TiRu2Al3 (Pm)

This crystal was derived from TiCu2Al3 (Pm; itself made from Al by substitution) by replacing Cu by Ru.

The DFT code relaxed the cell in r2SCAN, with the DFT code's soft PAW datasets, plane waves to 500 eV, Gaussian smearing of 0.1 eV. A copy was also relaxed with the hybrid HSE06.

Computing times, on virtual CPUs of a shared AMD EPYC server
Method | k-points | One run
r2SCAN | 10×13×6 | 1.8 min on 1 CPU
r2SCAN+SOC | 10×13×6 | 2 min on 2 CPUs
HSE06 | 8×11×5 | 77 s on 4 CPUs
One run is the wall time to compute the 6-atom cell from scratch, at fixed geometry with those k-points, plus any analysis of its bands, orbitals and charges, which differs between methods.

The plasma energy is the unscreened one, from the bands' slopes on the Fermi surface, which was sampled on a fine grid of its own, and not on the k-mesh. It is not the plasmon's energy, which is shifted by transitions between bands. Among metals that have been measured, Drude fits to optical data mostly come within 10% of such values for simple and noble metals. They are up to about 40% lower for transition metals and their compounds, and lower still for strongly correlated ones. The mean over directions is a root mean square. The resistivity is only the part that phonons cause in a perfect, ordered crystal, by the Boltzmann equation with harmonic phonons and no thermal expansion. In tests, half of 74 compounds measured 1.1 to 2 times r2SCAN's value, or 1.2 to 2.1 times PBEsol's, in part from their defects. A quarter measured more, carbides often several times as much, and a few about a third less than was computed. The mean over directions is the inverse of the mean conductivity, and is near a polycrystal's value. HSE06 tends to make a metal's bands too wide and its moments too large, so a GGA is often nearer to measurement.

data_TiRu2Al3
_symmetry_space_group_name_H-M 'Pm'
_symmetry_Int_Tables_number 6
_cell_length_a 4.327
_cell_length_b 3.103
_cell_length_c 6.799
_cell_angle_alpha 90
_cell_angle_beta 105.38
_cell_angle_gamma 90
loop_
_atom_site_label
_atom_site_fract_x
_atom_site_fract_y
_atom_site_fract_z
Al1 0.879 0 0.0206
Al2 0.2497 0.5 0.3146
Al3 0.3639 0 0.6577
Ti1 0.8734 0.5 0.674
Ru1 0.3648 0.5 0.9584
Ru2 0.7691 0 0.3748

At 0 K, r2SCAN finds no imaginary vibration in a supercell of 144 atoms.

Property | Method and value
Formation energy (eV/atom) | r2SCAN gives −0.520, HSE06 gives −0.610
Volume per atom (Å³) | r2SCAN gives 14.67, HSE06 gives 14.63
Resistivity from phonons at 300 K (mean over directions), in μΩ cm | r2SCAN gives 42.7
Drude plasma energy (mean over directions), in eV | r2SCAN gives 2.89

It has no band gap in r2SCAN, and the states at the Fermi level are mainly Ru d and Ti d. It has none in HSE06 either.